Computed properties of Ag4SeS3 (Pm)

Ag4SeS3 was built from AuSe (C2/m) by replacing Au by Ag, then replacing 75% of the Se by S in an ordered pattern.

Our DFT code relaxed the cell in r2SCAN, with our DFT code's soft PAW datasets, plane waves to 500 eV, Gaussian smearing of 0.1 eV. A copy was also relaxed with PBEsol (our DFT code), the machine-learned potential PET-OMat-S and r2SCAN-L (VASP).

Computing times, on virtual CPUs of a shared AMD EPYC server
Method | k-points | One run
r2SCAN (our DFT code) | 10×6×6 | 3.5 min on 1 CPU
PBEsol (our DFT code) | 10×6×6 | 2.1 min on 1 CPU
r2SCAN (our DFT code, second run) | 10×6×6 | 2.4 min on 1 CPU
r2SCAN-L (VASP) | 10×6×6 | not given
PET-OMat-S | n/a | under 1 s on 1 CPU
One run is the wall time to compute the 8-atom cell from scratch, at fixed geometry with those k-points, plus any analysis of its bands, orbitals and charges, which differs between methods.

A machine-learned potential finds that this structure, once disturbed, distorts and gains at least 16 meV per atom. The formation energy's elemental references include the S8 molecule. r2SCAN-L is an orbital-free form of r2SCAN, which takes the density's Laplacian in place of the kinetic energy density. The density of states is a broadened average over interpolated bands, and can be 20% or more from the value at the Fermi level itself.

data_Ag4SeS3
_symmetry_space_group_name_H-M 'Pm'
_symmetry_Int_Tables_number 6
_cell_length_a 6.657
_cell_length_b 3.66
_cell_length_c 7.202
_cell_angle_alpha 90
_cell_angle_beta 113.28
_cell_angle_gamma 90
loop_
_atom_site_label
_atom_site_fract_x
_atom_site_fract_y
_atom_site_fract_z
S1 0.7549 0 0.1872
S2 0.7481 0.5 0.6748
Se1 0.2476 0 0.8133
S3 0.2517 0.5 0.3224
Ag1 0.9951 0 0.0032
Ag2 0.9923 0.5 0.4912
Ag3 0.5 0 0.4987
Ag4 0.5103 0.5 0.0092

Method | Formation energy (eV/atom) | Volume per atom (Å³) | Density of states within 0.4 eV of E_F (states/eV per atom)
r2SCAN | −0.055 | 20.15 | 0.36
PBEsol | −0.011 | 19.19 | 0.38
PET-OMat-S | 0.012 | 20.83 | n/a
r2SCAN-L | −0.064 | 20.38 | 0.40

It has no band gap in r2SCAN, and the states at the Fermi level are mainly S p and Ag d.

At 0 K, r2SCAN finds no imaginary vibration at the zone centre, though PBEsol finds it unstable against strain.